Relaxed structures: Zr4AuAs

In Zr4AuAs, one Zr atom in 16 was replaced by Sc, Ti or Nb. All runs used one cell of 24 atoms, in which the atoms and the lattice relaxed.

Zr4AuAs (P4/mcc), relaxed in PBEsol:
{"group": "P4/mcc", "cell": {"a": 6.596, "c": 5.479}, "sites": [["As", "2c", 0.5, 0.5, 0.25], ["Au", "2a", 0, 0, 0.25], ["Zr", "8m", 0.1589, 0.3502, 0]]}

Zr4AuAs (P4/mcc), relaxed in r2SCAN+D3(BJ):
{"group": "P4/mcc", "cell": {"a": 6.625, "c": 5.513}, "sites": [["As", "2c", 0.5, 0.5, 0.25], ["Au", "2a", 0, 0, 0.25], ["Zr", "8m", 0.1585, 0.3502, 0]]}

Zr4AuAs (P4/mcc), relaxed in HSE06:
{"group": "P4/mcc", "cell": {"a": 6.654, "c": 5.508}, "sites": [["As", "2c", 0.5, 0.5, 0.25], ["Au", "2a", 0, 0, 0.25], ["Zr", "8m", 0.159, 0.3503, 0]]}

Sc substituting for Zr in Zr4AuAs (P4/mcc), 1 in 16, relaxed in r2SCAN:
24
Lattice="6.6743 -0.0095 5.5549 -0.0095 6.6381 5.5549 -6.6743 0.0095 5.5549" pbc="T T T"
Au 0.009 0.017 1.387
Zr -2.329 1.049 5.555
Zr 4.34 1.044 5.555
Zr 1.057 2.327 5.555
Zr -1.082 4.319 5.555
As -3.354 3.317 6.944
As 3.337 3.315 6.946
Zr 2.339 1.04 8.312
Zr -1.072 2.329 8.311
Zr -5.622 4.329 8.34
Zr 1.052 4.319 8.324
Zr -2.338 5.593 8.337
Zr 4.336 5.584 8.328
Zr -4.335 1.049 8.353
Zr 5.602 2.32 8.354
Au 0.009 0.017 9.723
As -3.337 3.324 9.719
As 3.321 3.307 9.72
Au -0.005 6.636 9.723
Sc 1.059 2.282 11.11
Zr -1.084 4.337 11.11
Zr -4.348 5.583 11.11
Zr 2.334 5.585 11.11
Au -0.005 6.636 12.497

Sc substituting for Zr in Zr4AuAs (P4/mcc), 1 in 16, relaxed in PBEsol:
24
Lattice="6.6066 -0.0112 5.4879 -0.0112 6.5783 5.4879 -6.6066 0.0112 5.4879" pbc="T T T"
Au 0.008 0.016 1.371
Zr -2.309 1.042 5.488
Zr 4.291 1.036 5.488
Zr 1.047 2.31 5.488
Zr -1.071 4.278 5.488
As -3.32 3.288 6.859
As 3.302 3.284 6.863
Zr 2.321 1.03 8.213
Zr -1.063 2.313 8.212
Zr -5.565 4.288 8.238
Zr 1.042 4.276 8.225
Zr -2.318 5.54 8.236
Zr 4.289 5.528 8.228
Zr -4.286 1.042 8.251
Zr 5.544 2.302 8.251
Au 0.008 0.016 9.605
As -3.305 3.295 9.6
As 3.287 3.277 9.604
Au -0.006 6.577 9.606
Sc 1.047 2.266 10.976
Zr -1.076 4.295 10.976
Zr -4.306 5.531 10.976
Zr 2.31 5.532 10.976
Au -0.006 6.577 12.346

Sc substituting for Zr in Zr4AuAs (P4/mcc), 1 in 16, relaxed in r2SCAN+D3(BJ):
24
Lattice="6.6368 -0.0109 5.5232 -0.0109 6.6051 5.5232 -6.6368 0.0109 5.5232" pbc="T T T"
Au 0.01 0.018 1.379
Zr -2.319 1.044 5.523
Zr 4.312 1.038 5.523
Zr 1.049 2.318 5.523
Zr -1.076 4.297 5.523
As -3.337 3.3 6.904
As 3.318 3.298 6.907
Zr -4.307 1.044 8.304
Zr 2.329 1.033 8.265
Zr -1.065 2.321 8.265
Zr 5.571 2.311 8.305
Zr -5.592 4.305 8.292
Zr 1.044 4.294 8.278
Zr -2.328 5.565 8.288
Zr 4.309 5.555 8.282
Au 0.01 0.018 9.668
As -3.319 3.309 9.663
As 3.3 3.29 9.666
Au -0.006 6.603 9.667
Sc 1.052 2.274 11.046
Zr -1.076 4.311 11.046
Zr -4.322 5.556 11.046
Zr 2.32 5.556 11.046
Au -0.006 6.603 12.425

Sc substituting for Zr in Zr4AuAs (P4/mcc), 1 in 16, relaxed in HSE06:
24
Lattice="6.6714 -0.0085 5.5198 -0.0085 6.6331 5.5198 -6.6714 0.0085 5.5198" pbc="T T T"
Au 0.008 0.014 1.379
Au 0.005 0 4.143
Zr -2.334 1.049 5.52
Zr 4.334 1.048 5.52
Zr 1.06 2.329 5.52
Zr -1.086 4.313 5.52
Au 0.005 0 6.897
As -3.348 3.315 6.903
As 3.336 3.314 6.902
Zr -4.328 1.049 8.304
Zr 2.343 1.041 8.255
Zr -1.074 2.33 8.255
Zr 5.597 2.321 8.304
Zr -5.616 4.324 8.286
Zr 1.055 4.315 8.274
Zr -2.338 5.587 8.286
Zr 4.333 5.578 8.273
Au 0.008 0.014 9.661
As -3.335 3.323 9.657
As 3.324 3.306 9.656
Sc 1.061 2.278 11.04
Zr -1.087 4.334 11.04
Zr -4.344 5.573 11.04
Zr 2.336 5.576 11.04

Ti substituting for Zr in Zr4AuAs (P4/mcc), 1 in 16, relaxed in r2SCAN:
24
Lattice="6.6263 -0.0165 5.5295 -0.0165 6.6445 5.5295 -6.6263 0.0165 5.5295" pbc="T T T"
Au 0.023 0.042 1.367
Zr 4.306 1.045 5.53
Zr -2.323 1.057 5.53
Zr 1.04 2.328 5.53
Zr -1.071 4.33 5.53
As -3.354 3.309 6.895
As 3.309 3.319 6.912
Zr -4.315 1.069 8.292
Zr 2.311 1.052 8.296
Zr -1.059 2.33 8.297
Zr 5.567 2.313 8.291
Zr -5.594 4.332 8.291
Zr 1.033 4.316 8.298
Zr -2.324 5.592 8.279
Zr 4.302 5.575 8.309
Au 0.023 0.042 9.692
As -3.317 3.335 9.677
As 3.272 3.293 9.693
Au -0.023 6.639 9.674
Ti 1.065 2.328 11.059
Zr -1.017 4.283 11.059
Zr -4.319 5.601 11.059
Zr 2.29 5.566 11.059
Au -0.023 6.639 12.444

Ti substituting for Zr in Zr4AuAs (P4/mcc), 1 in 16, relaxed in PBEsol:
24
Lattice="6.5651 -0.0201 5.4639 -0.0201 6.5781 5.4639 -6.5651 0.0201 5.4639" pbc="T T T"
Au 0.022 0.042 1.352
Zr -2.305 1.048 5.464
Zr 4.261 1.035 5.464
Zr 1.028 2.308 5.464
Zr -1.066 4.287 5.464
As -3.325 3.277 6.814
As 3.276 3.285 6.829
Zr 2.295 1.039 8.195
Zr -4.27 1.059 8.197
Zr -1.054 2.311 8.199
Zr 5.512 2.291 8.193
Zr -5.542 4.29 8.193
Zr 1.023 4.27 8.198
Zr -2.31 5.536 8.18
Zr 4.255 5.516 8.212
Au 0.022 0.042 9.576
As -3.289 3.305 9.562
As 3.24 3.257 9.577
Au -0.027 6.573 9.56
Ti 1.06 2.304 10.928
Zr -1.009 4.235 10.928
Zr -4.279 5.548 10.928
Zr 2.268 5.507 10.928
Au -0.027 6.573 12.296

Ti substituting for Zr in Zr4AuAs (P4/mcc), 1 in 16, relaxed in r2SCAN+D3(BJ):
24
Lattice="6.5904 -0.018 5.4966 -0.018 6.6074 5.4966 -6.5904 0.018 5.4966" pbc="T T T"
Au 0.023 0.043 1.359
Zr 4.279 1.038 5.497
Zr -2.314 1.05 5.497
Zr 1.032 2.317 5.497
Zr -1.065 4.304 5.497
As -3.337 3.291 6.854
As 3.29 3.3 6.871
Zr 2.302 1.044 8.246
Zr -4.288 1.062 8.244
Zr -1.053 2.32 8.249
Zr 5.537 2.302 8.241
Zr -5.565 4.307 8.241
Zr 1.025 4.289 8.249
Zr -2.316 5.562 8.229
Zr 4.274 5.544 8.261
Au 0.023 0.043 9.634
As -3.301 3.318 9.619
As 3.254 3.273 9.636
Au -0.025 6.602 9.617
Ti 1.059 2.316 10.993
Zr -1.012 4.256 10.993
Zr 2.279 5.535 10.993
Zr -4.294 5.572 10.993
Au -0.025 6.602 12.37

Ti substituting for Zr in Zr4AuAs (P4/mcc), 1 in 16, relaxed in HSE06:
24
Lattice="6.6145 -0.0161 5.4918 -0.016 6.6413 5.4918 -6.6145 0.0161 5.4918" pbc="T T T"
Au 0.024 0.042 1.359
Zr 4.293 1.046 5.492
Zr -2.322 1.062 5.492
Zr 1.038 2.334 5.492
Zr -1.072 4.325 5.492
As -3.345 3.309 6.851
As 3.302 3.317 6.864
Zr -4.305 1.072 8.234
Zr 2.309 1.056 8.242
Zr -1.059 2.331 8.243
Zr 5.555 2.315 8.232
Zr -5.581 4.324 8.23
Zr 1.033 4.308 8.246
Zr -2.321 5.587 8.225
Zr 4.293 5.57 8.251
Au 0.024 0.042 9.625
As -3.312 3.333 9.612
As 3.27 3.293 9.624
Au -0.022 6.637 9.609
Ti 1.064 2.332 10.984
Zr -1.014 4.275 10.984
Zr -4.309 5.595 10.984
Zr 2.286 5.556 10.984
Au -0.022 6.637 12.359

Nb substituting for Zr in Zr4AuAs (P4/mcc), 1 in 16, relaxed in r2SCAN:
24
Lattice="6.6173 -0.0098 5.5233 -0.0099 6.6638 5.5233 -6.6173 0.0098 5.5233" pbc="T T T"
Au 0.016 0.028 1.367
Zr -2.324 1.065 5.523
Zr 4.3 1.052 5.523
Zr 1.035 2.329 5.523
Zr -1.055 4.347 5.523
As -3.331 3.325 6.893
As 3.305 3.328 6.9
Zr -4.316 1.075 8.27
Zr 2.302 1.065 8.3
Zr -1.051 2.323 8.301
Zr 5.566 2.314 8.269
Zr -5.582 4.34 8.288
Zr 1.035 4.33 8.281
Zr -2.321 5.603 8.265
Zr 4.296 5.593 8.305
Au 0.016 0.028 9.679
As -3.312 3.338 9.67
As 3.286 3.315 9.676
Au -0.02 6.657 9.662
Nb 1.074 2.382 11.047
Zr -0.996 4.278 11.047
Zr -4.306 5.613 11.047
Zr 2.287 5.579 11.047
Au -0.02 6.657 12.431

Nb substituting for Zr in Zr4AuAs (P4/mcc), 1 in 16, relaxed in PBEsol:
24
Lattice="6.5589 -0.011 5.4588 -0.0111 6.5953 5.4588 -6.5589 0.011 5.4588" pbc="T T T"
Au 0.016 0.027 1.353
Zr 4.259 1.045 5.459
Zr -2.307 1.054 5.459
Zr 1.028 2.307 5.459
Zr -1.049 4.3 5.459
As -3.302 3.291 6.814
As 3.275 3.296 6.819
Zr -4.273 1.066 8.176
Zr 2.286 1.055 8.2
Zr -1.046 2.304 8.204
Zr 5.513 2.293 8.172
Zr -5.531 4.293 8.19
Zr 1.028 4.282 8.186
Zr -2.307 5.546 8.166
Zr 4.252 5.535 8.21
Au -0.023 6.589 9.55
Au 0.016 0.027 9.565
As -3.284 3.307 9.557
As 3.256 3.28 9.563
Nb 1.068 2.352 10.918
Zr -0.99 4.229 10.918
Zr 2.269 5.52 10.918
Zr -4.263 5.558 10.918
Au -0.023 6.589 12.286

Nb substituting for Zr in Zr4AuAs (P4/mcc), 1 in 16, relaxed in r2SCAN+D3(BJ):
24
Lattice="6.585 -0.0093 5.4918 -0.0094 6.6245 5.4918 -6.585 0.0093 5.4918" pbc="T T T"
Au 0.016 0.027 1.361
Zr 4.277 1.045 5.492
Zr -2.317 1.057 5.492
Zr 1.032 2.316 5.492
Zr -1.048 4.318 5.492
As -3.314 3.307 6.854
As 3.289 3.31 6.86
Zr -4.292 1.068 8.224
Zr 5.538 2.303 8.222
Zr -5.555 4.31 8.241
Zr 1.03 4.3 8.235
Zr -2.314 5.572 8.218
Zr 2.293 1.059 8.251
Zr -1.047 2.312 8.253
Zr 4.271 5.563 8.257
Au 0.016 0.027 9.623
As -3.296 3.319 9.615
As 3.271 3.298 9.621
Au -0.021 6.618 9.608
Nb 1.071 2.365 10.984
Zr -0.992 4.25 10.984
Zr -4.282 5.582 10.984
Zr 2.279 5.551 10.984
Au -0.021 6.618 12.36

Nb substituting for Zr in Zr4AuAs (P4/mcc), 1 in 16, relaxed in HSE06:
24
Lattice="6.6031 -0.009 5.4859 -0.009 6.6643 5.4859 -6.6031 0.009 5.4859" pbc="T T T"
Au 0.017 0.031 1.358
Zr -2.319 1.071 5.486
Zr 4.287 1.052 5.486
Zr 1.034 2.333 5.486
Zr -1.054 4.347 5.486
As -3.324 3.327 6.848
As 3.298 3.327 6.851
Zr -4.307 1.08 8.209
Zr 2.296 1.071 8.248
Zr -1.052 2.325 8.246
Zr 5.552 2.316 8.211
Zr -5.57 4.334 8.234
Zr 1.033 4.325 8.223
Zr -2.317 5.599 8.209
Zr 4.286 5.59 8.249
Au 0.017 0.031 9.613
As -3.305 3.336 9.606
As 3.279 3.318 9.609
Au -0.02 6.658 9.596
Nb 1.084 2.387 10.972
Zr -0.991 4.272 10.972
Zr -4.294 5.61 10.972
Zr 2.28 5.575 10.972
Au -0.02 6.658 12.347
